Relaxed structures: GeSb2Te4

In GeSb2Te4, one Sb atom in 8 (site 2 of 2) was replaced by Na or Ru. All runs used one cell of 28 atoms, in which the atoms and the lattice relaxed.

Na substituting for Sb (site 2 of 2) in GeSb2Te4 (R3m), 1 in 8, relaxed in r2SCAN+rVV10:
{"group": "R3m", "cell": {"a": 8.386, "c": 42.706}, "sites": [["Ge", "3a", 0, 0, 0.4964], ["Ge", "9b", 0.1678, 0.3355, 0.8294], ["Na", "3a", 0, 0, 0.0112], ["Sb", "3a", 0, 0, 0.2534], ["Sb", "9b", 0.1677, 0.3354, 0.5876], ["Sb", "9b", 0.171, 0.342, 0.3516], ["Te", "3a", 0, 0, 0.1289], ["Te", "3a", 0, 0, 0.3905], ["Te", "3a", 0, 0, 0.6338], ["Te", "3a", 0, 0, 0.8781], ["Te", "9b", 0.0005, 0.5003, 0.1296], ["Te", "9b", 0.0007, 0.5004, 0.3887], ["Te", "9b", 0.1669, 0.3338, 0.2111], ["Te", "9b", 0.1671, 0.3342, 0.9644]]}

Na substituting for Sb (site 2 of 2) in GeSb2Te4 (R3m), 1 in 8, relaxed in rVV10:
{"group": "R3m", "cell": {"a": 8.589, "c": 43.072}, "sites": [["Ge", "3a", 0, 0, 0.9947], ["Ge", "9b", 0.1682, 0.3364, 0.3277], ["Na", "3a", 0, 0, 0.5127], ["Sb", "3a", 0, 0, 0.7544], ["Sb", "9b", 0.1678, 0.3356, 0.0879], ["Sb", "9b", 0.1709, 0.3418, 0.8523], ["Te", "3a", 0, 0, 0.1343], ["Te", "3a", 0, 0, 0.3785], ["Te", "3a", 0, 0, 0.6267], ["Te", "3a", 0, 0, 0.8912], ["Te", "9b", 0, 0.5, 0.6278], ["Te", "9b", 0.0002, 0.5001, 0.132], ["Te", "9b", 0.0008, 0.5004, 0.8897], ["Te", "9b", 0.1668, 0.3335, 0.7116]]}

Ru substituting for Sb (site 2 of 2) in GeSb2Te4 (R3m), 1 in 8, spin-polarized, relaxed in r2SCAN+rVV10:
{"group": "R3m", "cell": {"a": 8.374, "c": 42.19}, "sites": [["Ge", "3a", 0, 0, 0.4939], ["Ge", "9b", 0.002, 0.501, 0.4958], ["Ru", "3a", 0, 0, 0.0105], ["Sb", "3a", 0, 0, 0.2493], ["Sb", "9b", 0.1671, 0.3342, 0.3496], ["Sb", "9b", 0.1696, 0.3393, 0.5902], ["Te", "3a", 0, 0, 0.1292], ["Te", "3a", 0, 0, 0.3897], ["Te", "3a", 0, 0, 0.6341], ["Te", "3a", 0, 0, 0.8797], ["Te", "9b", 0.0312, 0.5156, 0.6384], ["Te", "9b", 0.1669, 0.3337, 0.2126], ["Te", "9b", 0.167, 0.334, 0.4615], ["Te", "9b", 0.1858, 0.3717, 0.7163]]}

Ru substituting for Sb (site 2 of 2) in GeSb2Te4 (R3m), 1 in 8, spin-polarized, relaxed in rVV10:
{"group": "R3m", "cell": {"a": 8.577, "c": 42.602}, "sites": [["Ge", "3a", 0, 0, 0.4928], ["Ge", "9b", 0.002, 0.501, 0.4941], ["Ru", "3a", 0, 0, 0.0116], ["Sb", "3a", 0, 0, 0.2504], ["Sb", "9b", 0.1669, 0.3338, 0.3505], ["Sb", "9b", 0.1692, 0.3385, 0.5903], ["Te", "3a", 0, 0, 0.127], ["Te", "3a", 0, 0, 0.3905], ["Te", "3a", 0, 0, 0.6345], ["Te", "3a", 0, 0, 0.8799], ["Te", "9b", 0.0008, 0.5004, 0.8799], ["Te", "9b", 0.0315, 0.5157, 0.639], ["Te", "9b", 0.167, 0.3341, 0.4598], ["Te", "9b", 0.1867, 0.3734, 0.7173]]}
